Mo5Fe (C2/m)

This crystal was modelled from Mo5Cr (C2/m) by replacing Cr by Fe.

How was it computed?
We optimised the atoms and lattice with plane-wave r2SCAN in VASP, keeping the symmetry. For comparison we relaxed it with PBEsol (VASP) and the machine-learned potential MACE-MPA-0.

Computing times, on virtual CPUs of a shared Intel Xeon server
Method | k-points | One run
r2SCAN (VASP) | 12×12×6 | 6.3 min on 16 CPUs
PBEsol (VASP) | 12×12×6 | 3.1 min on 12 CPUs
MS0 (VASP) | 12×12×6 | 9.7 min on 16 CPUs
MACE-MPA-0 | n/a | under 1 s on 1 CPU
One run is the wall time to compute the 6-atom cell from scratch, at fixed geometry with those k-points, plus any analysis of its bands, orbitals and charges, which differs between methods.

r2SCAN tends to overstate a metal's moments. The spins were started parallel, and another order may lie lower.

What does the calculation predict?
Formation energy (eV/atom): r2SCAN gives 0.118, PBEsol gives 0.106, MACE-MPA-0 gives 0.100
Spin moment per atom (μB): r2SCAN gives 0.47, PBEsol gives 0.39
Volume per atom (Å³): r2SCAN gives 15.17, PBEsol gives 14.72, MACE-MPA-0 gives 15.14
Bulk modulus (GPa): MACE-MPA-0 gives 260

It has no band gap in r2SCAN, and the states at the Fermi level are mainly Mo d.

What is known of its stability?
At 0 K, MACE-MPA-0 finds no imaginary vibration in a supercell of 48 atoms. In r2SCAN it is unstable against its elements.

Where are the atoms?
The crystal is monoclinic (C2/m). Its primitive cell in JSON:
{"lattice_angstrom": [[-1.5695, -1.5442, 4.6487], [1.5695, -1.5442, 4.6487], [0.0, 6.2328, 0.0123]], "species": ["Fe", "Mo", "Mo", "Mo", "Mo", "Mo"], "fractional": [[0.0, 0.0, 0.5], [0.0, 0.0, 0.0], [0.3307, 0.3307, 0.6658], [0.6693, 0.6693, 0.3342], [0.336, 0.336, 0.1699], [0.664, 0.664, 0.8301]]}